Relaxed structures: Y2ScInN4

In Y2ScInN4, one Sc atom in 4 was replaced by Ca, Sn or Hf. All runs used one cell of 32 atoms, in which the atoms and the lattice relaxed.

Ca substituting for Sc in Y2ScInN4 (R-3m), 1 in 4, relaxed in PBEsol (VASP):
{"group": "R-3m", "cell": {"a": 6.751, "c": 32.277}, "sites": [["Ca", "3a", 0, 0, 0], ["In", "3b", 0, 0, 0.5], ["In", "9d", 0, 0.5, 0.5], ["N", "6c", 0, 0, 0.1249], ["N", "6c", 0, 0, 0.3728], ["N", "18h", 0.0021, 0.5011, 0.1258], ["N", "18h", 0.0135, 0.5067, 0.3744], ["Sc", "9e", 0, 0.5, 0], ["Y", "6c", 0, 0, 0.2494], ["Y", "18h", 0.0001, 0.5, 0.25]]}

Sn substituting for Sc in Y2ScInN4 (R-3m), 1 in 4, relaxed in PBEsol (VASP):
{"group": "R-3m", "cell": {"a": 6.714, "c": 32.177}, "sites": [["In", "3b", 0, 0, 0.5], ["In", "9d", 0, 0.5, 0.5], ["N", "6c", 0, 0, 0.1253], ["N", "6c", 0, 0, 0.3729], ["N", "18h", 0.0007, 0.5004, 0.8748], ["N", "18h", 0.0019, 0.5009, 0.3725], ["Sc", "9e", 0, 0.5, 0], ["Sn", "3a", 0, 0, 0], ["Y", "6c", 0, 0, 0.2501], ["Y", "18h", 0.0014, 0.5007, 0.25]]}

Hf substituting for Sc in Y2ScInN4 (R-3m), 1 in 4, relaxed in PBEsol (VASP):
{"group": "R-3m", "cell": {"a": 6.689, "c": 32.26}, "sites": [["Hf", "3a", 0, 0, 0], ["In", "3b", 0, 0, 0.5], ["In", "9d", 0, 0.5, 0.5], ["N", "6c", 0, 0, 0.1256], ["N", "6c", 0, 0, 0.3727], ["N", "18h", 0.0011, 0.5005, 0.8748], ["N", "18h", 0.0066, 0.5033, 0.628], ["Sc", "9e", 0, 0.5, 0], ["Y", "6c", 0, 0, 0.2504], ["Y", "18h", 0.0011, 0.5006, 0.2499]]}
